Computed properties of ThGa2C (R-3m)

This crystal was derived from ThB2C (R-3m) by replacing B by Ga.

How was it computed?
The geometry is from r2SCAN (500 eV cutoff) under symmetry constraints. Values from PBEsol and the machine-learned potential MACE-MPA-0 follow a separate relaxation.

Computing times, on virtual CPUs of a shared Intel Xeon (Granite Rapids) server
Method | k-points | One run
r2SCAN | 6×6×6 | 2.8 min on 1 CPU
PBEsol | 6×6×6 | 89 s on 1 CPU
r2SCAN+SOC | 6×6×6 | 2.2 min on 12 CPUs
MACE-MPA-0 | n/a | under 1 s on 1 CPU
One run is the wall time to compute the 12-atom cell from scratch, at fixed geometry with those k-points, plus any analysis of its bands, orbitals and charges, which differs between methods.

The cell's proportions changed by 28% as it relaxed. A machine-learned potential finds that this structure, once disturbed, distorts and gains at least 232 meV per atom. The formation energy's elemental references include diamond-cubic C. The density of states is a broadened average over interpolated bands, and can be 20% or more from the value at the Fermi level itself.

Where are the atoms?
The crystal is trigonal (R-3m). Its primitive cell in fractional coordinates:
a, b, c = 6.155, 6.155, 6.155 Å; α, β, γ = 85.43°, 85.43°, 85.43°
Ga 0.7777 0.5 0.2223
Ga 0.5 0.2223 0.7777
Ga 0.2223 0.7777 0.5
Ga 0.2223 0.5 0.7777
Ga 0.7777 0.2223 0.5
Ga 0.5 0.7777 0.2223
C 0 0 0.5
C 0.5 0 0
C 0 0.5 0
Th 0.7123 0.7123 0.7123
Th 0.2877 0.2877 0.2877
Th 0 0 0

What does the calculation predict?
Formation energy (eV/atom): r2SCAN gives 0.020, PBEsol gives 0.125, MACE-MPA-0 gives 0.118
Volume per atom (Å³): r2SCAN gives 19.25, PBEsol gives 18.56, MACE-MPA-0 gives 18.93
Bulk modulus (GPa): PBEsol gives 98
Density of states within 0.4 eV of E_F (states/eV per atom): r2SCAN gives 0.38, PBEsol gives 0.42
Shear modulus (GPa): PBEsol gives 39

It has no band gap in r2SCAN.

What is known of its stability?
At 0 K, r2SCAN finds it unstable, with imaginary vibration at the zone centre (down to 255i cm⁻¹).